Relaxed structures: Na2PS3

In Na2PS3, one Na atom in 12 (site 2 of 2) was replaced by K, Ca or Ba. All runs used one cell of 36 atoms, in which the atoms and the lattice relaxed.

Na2PS3 (C2/m), relaxed in r2SCAN:
{"group": "C2/m", "cell": {"a": 6.749, "b": 11.208, "c": 7.527, "beta": 107.0}, "sites": [["Na", "4g", 0, 0.3376, 0], ["Na", "4h", 0, 0.184, 0.5], ["P", "4i", 0.0543, 0, 0.1579], ["S", "4i", 0.2052, 0, 0.7572], ["S", "8j", 0.2231, 0.1512, 0.2312]]}

K substituting for Na (site 2 of 2) in Na2PS3 (C2/m), 1 in 12, relaxed in r2SCAN:
36
Lattice="-1.1827 -5.6351 -7.3355 -1.1827 5.6351 -7.3355 8.9781 0 -7.3366" pbc="T T T"
P 6.565 0.014 -20.862
S 4.637 0.02 -20.224
S 6.318 -0.014 -16.442
S 3.395 -1.695 -16.341
S 3.406 1.694 -16.339
S 6.77 3.916 -16.349
P 4.381 -0.004 -15.813
Na 1.014 -1.852 -14.65
Na 1.017 1.816 -14.641
P 4.436 -0.004 -13.53
S 5.422 -1.695 -13.002
S 5.411 1.694 -13.004
S 2.499 -0.014 -12.902
Na 6.685 -3.601 -10.993
K -0.081 -3.424 -11.003
Na 3.376 -2.026 -10.996
Na 3.315 2.035 -11.015
Na -0.081 3.629 -11.003
Na 6.624 3.609 -11.012
S 4.18 0.02 -9.119
S 1.294 -1.691 -8.99
S 1.249 1.696 -9.017
S 7.881 1.666 -8.962
P 2.252 0.014 -8.482
Na -1.175 -1.852 -7.357
Na -1.178 1.816 -7.366
Na 5.591 -1.834 -7.336
Na 5.591 1.844 -7.336
P 2.285 -0.012 -6.217
S -0.227 -3.939 -5.655
S 3.229 -1.72 -5.659
S 0.331 -0.034 -5.651
S 3.301 1.666 -5.71
S -0.272 3.944 -5.681
S 1.873 -0.034 -1.685
P -0.081 -0.012 -1.119

K substituting for Na (site 2 of 2) in Na2PS3 (C2/m), 1 in 12, relaxed in PBEsol:
36
Lattice="-1.2115 -5.5891 -7.3422 -1.2115 5.5891 -7.3422 8.9239 0 -7.2994" pbc="T T T"
P 6.453 0.014 -20.842
S 4.522 0.023 -20.199
S 6.245 -0.018 -16.429
S 3.314 -1.7 -16.32
S 3.33 1.698 -16.317
S 6.687 3.867 -16.316
P 4.305 -0.006 -15.794
Na 0.942 -1.832 -14.647
Na 0.953 1.791 -14.635
P 4.363 -0.006 -13.518
S 5.354 -1.7 -12.992
S 5.338 1.698 -12.995
S 2.423 -0.018 -12.883
Na 6.623 -3.571 -10.965
K -0.128 -3.384 -11.006
Na 3.325 -2.013 -10.984
Na 3.256 2.018 -11.004
Na -0.128 3.605 -11.006
Na 6.555 3.577 -10.986
S 4.146 0.023 -9.113
S 1.26 -1.7 -8.975
S 1.206 1.696 -9.005
S 7.826 1.671 -8.925
P 2.215 0.014 -8.47
Na -1.198 -1.832 -7.366
Na -1.209 1.791 -7.377
Na 5.545 -1.811 -7.314
Na 5.545 1.824 -7.314
P 2.247 -0.01 -6.209
S -0.251 -3.893 -5.665
S 3.193 -1.722 -5.653
S 3.265 1.671 -5.703
S -0.304 3.889 -5.695
S 0.291 -0.028 -5.638
S 1.876 -0.028 -1.69
P -0.08 -0.01 -1.119

Ca substituting for Na (site 2 of 2) in Na2PS3 (C2/m), 1 in 12, relaxed in r2SCAN:
36
Lattice="-1.1719 -5.6257 -7.2589 -1.1719 5.6257 -7.2589 8.9223 0 -7.2652" pbc="T T T"
P 6.624 -0.004 -20.614
S 4.666 0.027 -20.029
S 6.291 -0.024 -16.285
S 3.349 -1.689 -16.178
S 3.386 1.696 -16.187
P 4.356 -0.003 -15.659
Na 0.996 -1.856 -14.506
Na 1.041 1.83 -14.495
Na 7.731 1.83 -14.549
P 4.416 -0.003 -13.385
S 5.422 -1.689 -12.866
S 5.385 1.696 -12.857
S 2.481 -0.024 -12.759
S -1.312 1.692 -12.793
Na 6.668 -3.592 -10.89
Ca -0.075 -3.53 -10.889
Na 3.417 -2.014 -10.871
Na 3.275 2.034 -10.895
Na -0.075 3.54 -10.889
Na 6.527 3.612 -10.915
S 7.899 1.736 -9.09
S 1.234 -1.778 -9.026
S 7.899 -1.709 -9.001
S 4.106 0.027 -9.015
S 1.161 1.692 -8.986
P 2.147 -0.004 -8.43
Na -1.146 -1.856 -7.272
Na 5.558 -1.825 -7.263
Na 5.558 1.862 -7.263
P 2.275 0.006 -6.078
S 3.216 -1.709 -5.525
S 0.312 0.031 -5.456
S -0.213 3.848 -5.494
S 3.216 1.736 -5.436
S 1.881 0.031 -1.805
P -0.082 0.006 -1.183

Ca substituting for Na (site 2 of 2) in Na2PS3 (C2/m), 1 in 12, relaxed in PBEsol:
36
Lattice="-1.1903 -5.5865 -7.256 -1.1903 5.5865 -7.256 8.8722 0 -7.2316" pbc="T T T"
P 6.545 -0.005 -20.585
S 4.581 0.035 -20.001
S 6.233 -0.035 -16.263
S 3.33 1.697 -16.157
S 3.28 -1.695 -16.139
P 4.297 -0.009 -15.63
Na 0.936 -1.844 -14.491
Na 1.001 1.809 -14.478
Na 7.654 1.809 -14.513
P 4.359 -0.009 -13.362
S 5.375 -1.695 -12.852
S -1.335 1.691 -12.791
S 5.325 1.697 -12.835
S 2.422 -0.035 -12.728
Na 6.62 -3.57 -10.861
Ca -0.108 -3.494 -10.88
Na 3.225 2.016 -10.875
Na -0.108 3.524 -10.88
Na 6.459 3.586 -10.889
Na 3.387 -2 -10.847
S 7.854 1.744 -9.053
S 1.211 -1.788 -9.004
S 7.849 -1.708 -8.961
S 4.074 0.035 -8.991
S 1.118 1.691 -8.969
P 2.111 -0.005 -8.407
Na -1.153 -1.844 -7.269
Na 5.518 -1.806 -7.24
Na 5.518 1.847 -7.24
P 2.241 0.011 -6.066
S 3.187 -1.708 -5.518
S -0.237 3.799 -5.5
S 0.278 0.043 -5.43
S 3.182 1.744 -5.427
S 1.886 0.043 -1.817
P -0.077 0.011 -1.182

Ba substituting for Na (site 2 of 2) in Na2PS3 (C2/m), 1 in 12, relaxed in r2SCAN (doubtful):
36
Lattice="-1.2027 -5.6703 -7.447 -1.2027 5.6703 -7.447 8.9476 0 -7.4171" pbc="T T T"
P 6.501 0.066 -21.151
S 4.558 0.087 -20.522
S 6.257 -0.09 -16.667
S 3.304 -1.71 -16.559
S 3.364 1.676 -16.536
P 4.32 -0.039 -16.02
Na 7.702 1.818 -15.005
Na 4.361 -3.769 -14.874
Na 1.021 1.818 -14.743
P 4.403 -0.039 -13.728
S 5.418 -1.71 -13.189
S 5.359 1.676 -13.212
S 2.466 -0.09 -13.081
S -1.383 1.69 -13.062
Ba -0.112 -3.335 -11.166
Na 3.239 1.974 -11.199
Na -0.112 3.665 -11.166
Na 6.394 3.699 -11.225
Na 6.687 -3.696 -11.102
Na 3.531 -1.971 -11.076
S 1.158 1.69 -9.269
S 7.867 -1.728 -9.239
S 4.165 0.087 -9.226
S 1.38 -1.758 -9.059
S 7.809 1.704 -9.122
P 2.222 0.066 -8.597
Na 2.129 3.771 -7.504
Na -1.151 -1.899 -7.38
Na 5.564 -1.838 -7.427
P 2.338 -0.026 -6.265
S -0.402 3.912 -5.825
S 0.356 0.009 -5.706
S 3.319 1.704 -5.732
S 3.261 -1.728 -5.616
S 1.824 0.009 -1.731
P -0.158 -0.026 -1.172

Ba substituting for Na (site 2 of 2) in Na2PS3 (C2/m), 1 in 12, relaxed in PBEsol:
36
Lattice="-1.2116 -5.6299 -7.4263 -1.2116 5.6299 -7.4263 8.8931 0 -7.377" pbc="T T T"
P 6.433 0.061 -21.079
S 6.209 -0.1 -16.614
S 3.246 -1.715 -16.5
S 3.317 1.679 -16.476
P 4.27 -0.043 -15.963
Na 7.63 1.795 -14.941
Na 4.313 -3.738 -14.82
Na 0.997 1.795 -14.699
P 4.357 -0.043 -13.677
S 5.31 1.679 -13.164
S 5.381 -1.715 -13.139
S 5.698 -5.539 -13.024
S 2.417 -0.1 -13.025
S -1.392 1.686 -13.036
Na 3.199 1.958 -11.158
Na 6.34 3.665 -11.177
Na 6.639 -3.672 -11.055
Ba -0.133 -3.306 -11.131
Na -0.133 3.649 -11.131
Na 3.498 -1.965 -11.036
S 7.816 -1.724 -9.183
S 4.14 0.091 -9.189
S 1.126 1.686 -9.227
S 7.758 1.715 -9.089
S 1.361 -1.77 -9.032
P 2.193 0.061 -8.56
Na 2.095 3.743 -7.466
Na -1.15 -1.887 -7.371
Na 5.525 -1.82 -7.393
P 2.31 -0.015 -6.24
S -0.416 3.86 -5.804
S 0.328 0.026 -5.672
S 3.292 1.715 -5.698
S 3.234 -1.724 -5.604
S 1.829 0.026 -1.737
P -0.153 -0.015 -1.17
